Relaxed structures: MoB2

The amount of Cu in MoB2 was varied, by putting it in place of one Mo atom in cells of 24 and 12 atoms. In each cell the atoms and the lattice relaxed.

MoB2 (P6/mmm), relaxed in HSE12:
{"group": "P6/mmm", "cell": {"a": 3.004, "c": 3.286}, "sites": [["B", "2d", "1/3", "2/3", 0.5], ["Mo", "1a", 0, 0, 0]]}

Cu substituting for Mo in MoB2 (P6/mmm), 12.5% Cu, relaxed in r2SCAN:
{"group": "P6/mmm", "cell": {"a": 6.069, "c": 6.531}, "sites": [["B", "4h", "1/3", "2/3", 0.2498], ["B", "12o", 0.1656, 0.3312, 0.2483], ["Cu", "1a", 0, 0, 0], ["Mo", "1b", 0, 0, 0.5], ["Mo", "3f", 0, 0.5, 0], ["Mo", "3g", 0, 0.5, 0.5]]}

Cu substituting for Mo in MoB2 (P6/mmm), 12.5% Cu, relaxed in PBEsol:
{"group": "P6/mmm", "cell": {"a": 6.066, "c": 6.453}, "sites": [["B", "4h", "1/3", "2/3", 0.2497], ["B", "12o", 0.1656, 0.3312, 0.248], ["Cu", "1a", 0, 0, 0], ["Mo", "1b", 0, 0, 0.5], ["Mo", "3f", 0, 0.5, 0], ["Mo", "3g", 0, 0.5, 0.5]]}

Cu substituting for Mo in MoB2 (P6/mmm), 12.5% Cu, relaxed in HSE06:
{"group": "P6/mmm", "cell": {"a": 6.08, "c": 6.41}, "sites": [["B", "4h", "1/3", "2/3", 0.2503], ["B", "12o", 0.1655, 0.3309, 0.2481], ["Cu", "1a", 0, 0, 0], ["Mo", "1b", 0, 0, 0.5], ["Mo", "3f", 0, 0.5, 0], ["Mo", "3g", 0, 0.5, 0.5]]}

Cu substituting for Mo in MoB2 (P6/mmm), 12.5% Cu, relaxed in HSE12:
{"group": "P6/mmm", "cell": {"a": 6.083, "c": 6.375}, "sites": [["B", "4h", "1/3", "2/3", 0.2507], ["B", "12o", 0.1654, 0.3307, 0.248], ["Cu", "1a", 0, 0, 0], ["Mo", "1b", 0, 0, 0.5], ["Mo", "3f", 0, 0.5, 0], ["Mo", "3g", 0, 0.5, 0.5]]}

Cu substituting for Mo in MoB2 (P6/mmm), 25% Cu, relaxed in r2SCAN:
{"group": "Fmmm", "cell": {"a": 6.065, "b": 6.495, "c": 10.531}, "sites": [["B", "16j", 0.25, 0.25, 0.0828], ["B", "16m", 0, 0.2479, 0.1652], ["Cu", "4a", 0, 0, 0], ["Mo", "4b", 0, 0, 0.5], ["Mo", "8d", 0.25, 0, 0.25]]}

Cu substituting for Mo in MoB2 (P6/mmm), 25% Cu, relaxed in PBEsol:
{"group": "Fmmm", "cell": {"a": 6.059, "b": 6.419, "c": 10.519}, "sites": [["B", "16j", 0.25, 0.25, 0.0827], ["B", "16m", 0, 0.248, 0.1652], ["Cu", "4a", 0, 0, 0], ["Mo", "4b", 0, 0, 0.5], ["Mo", "8d", 0.25, 0, 0.25]]}

Cu substituting for Mo in MoB2 (P6/mmm), 25% Cu, relaxed in HSE06:
{"group": "Fmmm", "cell": {"a": 6.069, "b": 6.411, "c": 10.533}, "sites": [["B", "16j", 0.25, 0.25, 0.0831], ["B", "16m", 0, 0.2479, 0.1651], ["Cu", "4a", 0, 0, 0], ["Mo", "4b", 0, 0, 0.5], ["Mo", "8d", 0.25, 0, 0.25]]}

Cu substituting for Mo in MoB2 (P6/mmm), 25% Cu, relaxed in HSE12:
{"group": "Fmmm", "cell": {"a": 6.072, "b": 6.384, "c": 10.53}, "sites": [["B", "16j", 0.25, 0.25, 0.0832], ["B", "16m", 0, 0.2477, 0.165], ["Cu", "4a", 0, 0, 0], ["Mo", "4b", 0, 0, 0.5], ["Mo", "8d", 0.25, 0, 0.25]]}
